Crystal record: MoPt2Cu (P4/mmm)

The starting structure is a calculated one from the Alexandria database (agm001118662).

The geometry is from r2SCAN (our DFT code, 500 eV cutoff) under symmetry constraints. Single-point runs followed with the hybrid HSE06 (our DFT code). Values from PBEsol (our DFT code) and the machine-learned potential PET-OMat-S follow a separate relaxation.

Computing times, on virtual CPUs of a shared AMD EPYC server
Method | k-points | One run
r2SCAN (our DFT code) | 12×12×5 | 37 s on 1 CPU
r2SCAN (VASP) | 12×12×5 | not given
PBEsol (our DFT code) | 12×12×5 | 20 s on 1 CPU
r2SCAN+SOC (our DFT code) | 12×12×5 | 1.8 min on 1 CPU
HSE06 (our DFT code) | 11×11×5 | 45 s on 4 CPUs
HISS (our DFT code) | 11×11×5 | 50 s on 4 CPUs
PET-OMat-S | n/a | under 1 s on 1 CPU
PBEsol+DMFT (w2dynamics) | 12×12×6 | not given
One run is the wall time to compute the 4-atom cell from scratch, at fixed geometry with those k-points, plus any analysis of its bands, orbitals and charges, which differs between methods. DMFT's k-points and times are for primitive cells, which can have fewer atoms, and one run covers its bands and all the iterations of its loop.

The Fermi velocity is from interpolated bands, which at times puts it 10 to 20% too low. HSE06 tends to make a metal's bands too wide and its moments too large, so a GGA is often nearer to measurement. The density of states is a broadened average over interpolated bands, and can be 20% or more from the value at the Fermi level itself.

The crystal is tetragonal (P4/mmm). Its primitive cell in fractional coordinates:
a, b, c = 2.762, 2.762, 7.491 Å; α, β, γ = 90°, 90°, 90°
Cu 0 0 0.5
Mo 0 0 0
Pt 0.5 0.5 0.257
Pt 0.5 0.5 0.743

At 0 K, PBEsol finds no imaginary vibration at the zone centre, though PET-OMat-S finds it unstable, with imaginary vibration in a supercell of 64 atoms (down to 30i cm⁻¹).

Formation energy (eV/atom): r2SCAN gives −0.303, PBEsol gives −0.303, PET-OMat-S gives −0.287
Volume per atom (Å³): r2SCAN gives 14.29, PBEsol gives 14.07, PET-OMat-S gives 14.58
Bulk modulus (GPa): PBEsol gives 254, PET-OMat-S gives 208
Density of states at E_F (states/eV per atom): r2SCAN gives 0.54, HSE06 gives 0.40, PBEsol gives 0.55
Shear modulus (GPa): PBEsol gives 121, PET-OMat-S gives 94
Debye temperature from elasticity (K): PBEsol gives 376, PET-OMat-S gives 334
Highest phonon at Γ (cm⁻¹): PBEsol gives 243, PET-OMat-S gives 218
Mean Fermi velocity (10⁵ m/s): r2SCAN gives 5.4, HSE06 gives 6.9, PBEsol gives 5.3

It has no band gap in r2SCAN, and the states at the Fermi level are mainly Mo d and Pt d. It has none in HSE06 or HISS either. The force field EAM disagrees on the shear modulus, giving 47 GPa. Dynamical mean-field theory (PBEsol+DMFT in w2dynamics; U = 3.2 eV and J = 0.53 eV on Mo d) describes the paramagnet at 600 K. Such results depend on U and J. The paramagnet is a Fermi liquid. It has a mass enhancement of 1.1 and no large unscreened d moment.